Relaxed structures: La2PbI2

In La2PbI2, a fraction x of the Pb atoms was replaced by Ge. Every composition used one cell of 10 atoms with 2 of these sites, and the atoms and the lattice relaxed.

La2PbI2 (C2/m), relaxed in HSE06+D3 (VASP):
{"group": "C2/m", "cell": {"a": 8.032, "b": 4.653, "c": 11.292, "beta": 103.61}, "sites": [["I", "4i", 0.2201, 0, 0.659], ["La", "4i", 0.1119, 0.5, 0.836], ["Pb", "2a", 0, 0, 0]]}

La2PbI2 (C2/m), relaxed in rev-vdW-DF2 (Quantum ESPRESSO):
{"group": "C2/m", "cell": {"a": 8.007, "b": 4.637, "c": 11.162, "beta": 103.74}, "sites": [["I", "4i", 0.2176, 0, 0.6525], ["La", "4i", 0.1107, 0.5, 0.8326], ["Pb", "2a", 0, 0, 0]]}

La2PbI2 (C2/m), relaxed in r2SCAN+D3(BJ) (VASP):
{"group": "C2/m", "cell": {"a": 8.037, "b": 4.649, "c": 11.174, "beta": 103.76}, "sites": [["I", "4i", 0.2183, 0, 0.6534], ["La", "4i", 0.1113, 0.5, 0.8334], ["Pb", "2a", 0, 0, 0]]}

La2PbI2 (C2/m), relaxed in vdW-DF-C09 (SIESTA):
{"group": "C2/m", "cell": {"a": 7.91, "b": 4.584, "c": 11.039, "beta": 103.72}, "sites": [["I", "4i", 0.2157, 0, 0.6475], ["La", "4i", 0.11, 0.5, 0.8309], ["Pb", "2a", 0, 0, 0]]}

La4PbGeI4 (C2/m), relaxed in rev-vdW-DF2 (Quantum ESPRESSO):
{"group": "C2/m", "cell": {"a": 21.845, "b": 4.543, "c": 7.865, "beta": 96.81}, "sites": [["Ge", "2a", 0, 0, 0], ["I", "4i", 0.1706, 0, 0.3883], ["I", "4i", 0.1754, 0.5, 0.8924], ["La", "4i", 0.0787, 0.5, 0.1828], ["La", "4i", 0.082, 0, 0.7034], ["Pb", "2d", 0, 0.5, 0.5]]}

La4PbGeI4 (C2/m), relaxed in r2SCAN+D3(BJ) (VASP):
{"group": "C2/m", "cell": {"a": 21.868, "b": 4.559, "c": 7.898, "beta": 96.82}, "sites": [["Ge", "2a", 0, 0, 0], ["I", "4i", 0.1703, 0, 0.3881], ["I", "4i", 0.1748, 0.5, 0.8922], ["La", "4i", 0.0786, 0.5, 0.1834], ["La", "4i", 0.0816, 0, 0.7027], ["Pb", "2d", 0, 0.5, 0.5]]}

La4PbGeI4 (C2/m), relaxed in vdW-DF-C09 (SIESTA):
{"group": "C2/m", "cell": {"a": 21.603, "b": 4.492, "c": 7.787, "beta": 96.79}, "sites": [["Ge", "2a", 0, 0, 0], ["I", "4i", 0.1731, 0, 0.3895], ["I", "4i", 0.1777, 0.5, 0.893], ["La", "4i", 0.0798, 0.5, 0.1832], ["La", "4i", 0.083, 0, 0.7036], ["Pb", "2d", 0, 0.5, 0.5]]}

La2GeI2 (C2/m), relaxed in HSE06+D3 (VASP):
{"group": "C2/m", "cell": {"a": 7.742, "b": 4.481, "c": 11.278, "beta": 103.2}, "sites": [["Ge", "2a", 0, 0, 0], ["I", "4i", 0.2205, 0, 0.6617], ["La", "4i", 0.1157, 0.5, 0.8477]]}

La2GeI2 (C2/m), relaxed in rev-vdW-DF2 (Quantum ESPRESSO):
{"group": "C2/m", "cell": {"a": 7.702, "b": 4.456, "c": 11.129, "beta": 103.26}, "sites": [["Ge", "2a", 0, 0, 0], ["I", "4i", 0.2185, 0, 0.6549], ["La", "4i", 0.1149, 0.5, 0.8451]]}

La2GeI2 (C2/m), relaxed in r2SCAN+D3(BJ) (VASP):
{"group": "C2/m", "cell": {"a": 7.737, "b": 4.474, "c": 11.15, "beta": 103.37}, "sites": [["Ge", "2a", 0, 0, 0], ["I", "4i", 0.2183, 0, 0.6558], ["La", "4i", 0.1148, 0.5, 0.8454]]}
